Sc8Ru2ZnHg (I4/mmm)

This crystal was modelled from Sc4RuZn (P4/mmm) by replacing 50% of the Zn by Cu in an ordered pattern, then replacing Cu by Hg.

Structure relaxed by PBEsol in the program VASP. Also run on that structure: r2SCAN (VASP). Relaxed separately: the machine-learned potential PET-OMat-S.

Computing times, on virtual CPUs of a shared Intel Xeon server
Method | k-points | One run
PBEsol (VASP) | 6×6×6 | 3.6 min on 16 CPUs
r2SCAN (VASP) | 6×6×6 | 12 min on 16 CPUs
PET-OMat-S | n/a | under 1 s on 1 CPU
One run is the wall time to compute the 12-atom cell from scratch, at fixed geometry with those k-points, plus any analysis of its bands, orbitals and charges, which differs between methods.

The density of states is a broadened average over interpolated bands, and can be 20% or more from the value at the Fermi level itself. The spins were started parallel, and another order may lie lower.

Property | PBEsol | PET-OMat-S | r2SCAN
Formation energy (eV/atom) | −0.330 | −0.313 | n/a
Spin moment per atom (μB) | 0.10 | n/a | 0.18
Volume per atom (Å³) | 20.12 | 20.94 | n/a
Bulk modulus (GPa) | n/a | 70 | n/a
Density of states within 0.4 eV of E_F (states/eV per atom) | 1.10 | n/a | 0.86

It has no band gap in PBEsol, and the states at the Fermi level are mainly Sc d. In Quantum ESPRESSO, PBEsol converged to another spin state.

At 0 K, PET-OMat-S finds no imaginary vibration in a supercell of 48 atoms.

{"space_group": "I4/mmm (No. 139)", "abc_angstrom": [4.515, 4.515, 23.686], "angles": [90, 90, 90], "sites": [["Sc", "8g", 0, 0.5, 0.08], ["Sc", "4e", 0, 0, 0.3139], ["Sc", "4e", 0, 0, 0.1855], ["Hg", "2b", 0, 0, 0.5], ["Zn", "2a", 0, 0, 0], ["Ru", "4d", 0, 0.5, 0.25]]}